Relaxed structures: TiNbN2

In TiNbN2, a fraction x of the N atoms was replaced by C. Every composition used one cell of 8 atoms with 4 of these sites, and the atoms and the lattice relaxed.

TiNbN2 (P4/mmm), relaxed in LDA (VASP):
{"group": "P4/mmm", "cell": {"a": 3.027, "c": 4.27}, "sites": [["N", "1a", 0, 0, 0], ["N", "1d", 0.5, 0.5, 0.5], ["Nb", "1c", 0.5, 0.5, 0], ["Ti", "1b", 0, 0, 0.5]]}

TiNbC2 (P4/mmm), relaxed in LDA (VASP):
{"group": "P4/mmm", "cell": {"a": 3.084, "c": 4.344}, "sites": [["C", "1a", 0, 0, 0], ["C", "1d", 0.5, 0.5, 0.5], ["Nb", "1c", 0.5, 0.5, 0], ["Ti", "1b", 0, 0, 0.5]]}
